Relaxed structures: PtCu3

In PtCu3, one Cu atom in 24 was replaced by Al, As or Sb. All runs used one cell of 32 atoms, in which the atoms and the lattice relaxed.

Al substituting for Cu in PtCu3 (Pm-3m), 1 in 24, relaxed in r2SCAN:
{"group": "P4/mmm", "cell": {"a": 7.332, "c": 7.467}, "sites": [["Al", "1a", 0, 0, 0], ["Cu", "1b", 0, 0, 0.5], ["Cu", "1c", 0.5, 0.5, 0], ["Cu", "1d", 0.5, 0.5, 0.5], ["Cu", "2e", 0, 0.5, 0.5], ["Cu", "2f", 0, 0.5, 0], ["Cu", "8s", 0, 0.2517, 0.255], ["Cu", "8t", 0.2512, 0.5, 0.2483], ["Pt", "4j", 0.2455, 0.2455, 0], ["Pt", "4k", 0.2518, 0.2518, 0.5]]}

Al substituting for Cu in PtCu3 (Pm-3m), 1 in 24, relaxed in PBEsol:
{"group": "P4/mmm", "cell": {"a": 7.303, "c": 7.426}, "sites": [["Al", "1a", 0, 0, 0], ["Cu", "1b", 0, 0, 0.5], ["Cu", "1c", 0.5, 0.5, 0], ["Cu", "1d", 0.5, 0.5, 0.5], ["Cu", "2e", 0, 0.5, 0.5], ["Cu", "2f", 0, 0.5, 0], ["Cu", "8s", 0, 0.252, 0.2548], ["Cu", "8t", 0.2511, 0.5, 0.2485], ["Pt", "4j", 0.246, 0.246, 0], ["Pt", "4k", 0.2517, 0.2517, 0.5]]}

Al substituting for Cu in PtCu3 (Pm-3m), 1 in 24, relaxed in r2SCAN+SOC:
{"group": "P4/mmm", "cell": {"a": 7.327, "c": 7.465}, "sites": [["Al", "1a", 0, 0, 0], ["Cu", "1b", 0, 0, 0.5], ["Cu", "1c", 0.5, 0.5, 0], ["Cu", "1d", 0.5, 0.5, 0.5], ["Cu", "2e", 0, 0.5, 0.5], ["Cu", "2f", 0, 0.5, 0], ["Cu", "8s", 0, 0.2517, 0.2548], ["Cu", "8t", 0.2511, 0.5, 0.2483], ["Pt", "4j", 0.2457, 0.2457, 0], ["Pt", "4k", 0.2517, 0.2517, 0.5]]}

Al substituting for Cu in PtCu3 (Pm-3m), 1 in 24, relaxed in HSE06:
{"group": "P4/mmm", "cell": {"a": 7.378, "c": 7.538}, "sites": [["Al", "1a", 0, 0, 0], ["Cu", "1b", 0, 0, 0.5], ["Cu", "1c", 0.5, 0.5, 0], ["Cu", "1d", 0.5, 0.5, 0.5], ["Cu", "2e", 0, 0.5, 0.5], ["Cu", "2f", 0, 0.5, 0], ["Cu", "8s", 0, 0.2516, 0.2559], ["Cu", "8t", 0.2512, 0.5, 0.2479], ["Pt", "4j", 0.2433, 0.2433, 0], ["Pt", "4k", 0.2521, 0.2521, 0.5]]}

As substituting for Cu in PtCu3 (Pm-3m), 1 in 24, relaxed in r2SCAN:
{"group": "P4/mmm", "cell": {"a": 7.345, "c": 7.479}, "sites": [["As", "1a", 0, 0, 0], ["Cu", "1b", 0, 0, 0.5], ["Cu", "1c", 0.5, 0.5, 0], ["Cu", "1d", 0.5, 0.5, 0.5], ["Cu", "2e", 0, 0.5, 0.5], ["Cu", "2f", 0, 0.5, 0], ["Cu", "8s", 0, 0.2554, 0.2582], ["Cu", "8t", 0.2519, 0.5, 0.2482], ["Pt", "4j", 0.2462, 0.2462, 0], ["Pt", "4k", 0.2526, 0.2526, 0.5]]}

As substituting for Cu in PtCu3 (Pm-3m), 1 in 24, relaxed in PBEsol:
{"group": "P4/mmm", "cell": {"a": 7.314, "c": 7.44}, "sites": [["As", "1a", 0, 0, 0], ["Cu", "1b", 0, 0, 0.5], ["Cu", "1c", 0.5, 0.5, 0], ["Cu", "1d", 0.5, 0.5, 0.5], ["Cu", "2e", 0, 0.5, 0.5], ["Cu", "2f", 0, 0.5, 0], ["Cu", "8s", 0, 0.2551, 0.2579], ["Cu", "8t", 0.2518, 0.5, 0.2482], ["Pt", "4j", 0.2462, 0.2462, 0], ["Pt", "4k", 0.2526, 0.2526, 0.5]]}

As substituting for Cu in PtCu3 (Pm-3m), 1 in 24, relaxed in r2SCAN+SOC:
{"group": "P4/mmm", "cell": {"a": 7.338, "c": 7.484}, "sites": [["As", "1a", 0, 0, 0], ["Cu", "1b", 0, 0, 0.5], ["Cu", "1c", 0.5, 0.5, 0], ["Cu", "1d", 0.5, 0.5, 0.5], ["Cu", "2e", 0, 0.5, 0.5], ["Cu", "2f", 0, 0.5, 0], ["Cu", "8s", 0, 0.2553, 0.2581], ["Cu", "8t", 0.2519, 0.5, 0.2482], ["Pt", "4j", 0.2463, 0.2463, 0], ["Pt", "4k", 0.2526, 0.2526, 0.5]]}

As substituting for Cu in PtCu3 (Pm-3m), 1 in 24, relaxed in HSE06:
{"group": "P4/mmm", "cell": {"a": 7.371, "c": 7.583}, "sites": [["As", "1a", 0, 0, 0], ["Cu", "1b", 0, 0, 0.5], ["Cu", "1c", 0.5, 0.5, 0], ["Cu", "1d", 0.5, 0.5, 0.5], ["Cu", "2e", 0, 0.5, 0.5], ["Cu", "2f", 0, 0.5, 0], ["Cu", "8s", 0, 0.2545, 0.2598], ["Cu", "8t", 0.252, 0.5, 0.2468], ["Pt", "4j", 0.2421, 0.2421, 0], ["Pt", "4k", 0.2534, 0.2534, 0.5]]}

Sb substituting for Cu in PtCu3 (Pm-3m), 1 in 24, relaxed in r2SCAN:
{"group": "P4/mmm", "cell": {"a": 7.396, "c": 7.477}, "sites": [["Cu", "1b", 0, 0, 0.5], ["Cu", "1c", 0.5, 0.5, 0], ["Cu", "1d", 0.5, 0.5, 0.5], ["Cu", "2e", 0, 0.5, 0.5], ["Cu", "2f", 0, 0.5, 0], ["Cu", "8s", 0, 0.2592, 0.2589], ["Cu", "8t", 0.2528, 0.5, 0.251], ["Pt", "4j", 0.253, 0.253, 0], ["Pt", "4k", 0.2523, 0.2523, 0.5], ["Sb", "1a", 0, 0, 0]]}

Sb substituting for Cu in PtCu3 (Pm-3m), 1 in 24, relaxed in PBEsol:
{"group": "P4/mmm", "cell": {"a": 7.366, "c": 7.436}, "sites": [["Cu", "1b", 0, 0, 0.5], ["Cu", "1c", 0.5, 0.5, 0], ["Cu", "1d", 0.5, 0.5, 0.5], ["Cu", "2e", 0, 0.5, 0.5], ["Cu", "2f", 0, 0.5, 0], ["Cu", "8s", 0, 0.259, 0.2585], ["Cu", "8t", 0.2527, 0.5, 0.251], ["Pt", "4j", 0.2531, 0.2531, 0], ["Pt", "4k", 0.2521, 0.2521, 0.5], ["Sb", "1a", 0, 0, 0]]}

Sb substituting for Cu in PtCu3 (Pm-3m), 1 in 24, relaxed in r2SCAN+SOC:
{"group": "P4/mmm", "cell": {"a": 7.394, "c": 7.471}, "sites": [["Cu", "1b", 0, 0, 0.5], ["Cu", "1c", 0.5, 0.5, 0], ["Cu", "1d", 0.5, 0.5, 0.5], ["Cu", "2e", 0, 0.5, 0.5], ["Cu", "2f", 0, 0.5, 0], ["Cu", "8s", 0, 0.2592, 0.2589], ["Cu", "8t", 0.2527, 0.5, 0.251], ["Pt", "4j", 0.2532, 0.2532, 0], ["Pt", "4k", 0.2524, 0.2524, 0.5], ["Sb", "1a", 0, 0, 0]]}

Sb substituting for Cu in PtCu3 (Pm-3m), 1 in 24, relaxed in HSE06:
{"group": "P4/mmm", "cell": {"a": 7.43, "c": 7.563}, "sites": [["Cu", "1b", 0, 0, 0.5], ["Cu", "1c", 0.5, 0.5, 0], ["Cu", "1d", 0.5, 0.5, 0.5], ["Cu", "2e", 0, 0.5, 0.5], ["Cu", "2f", 0, 0.5, 0], ["Cu", "8s", 0, 0.2579, 0.2598], ["Cu", "8t", 0.2528, 0.5, 0.25], ["Pt", "4j", 0.2509, 0.2509, 0], ["Pt", "4k", 0.2532, 0.2532, 0.5], ["Sb", "1a", 0, 0, 0]]}
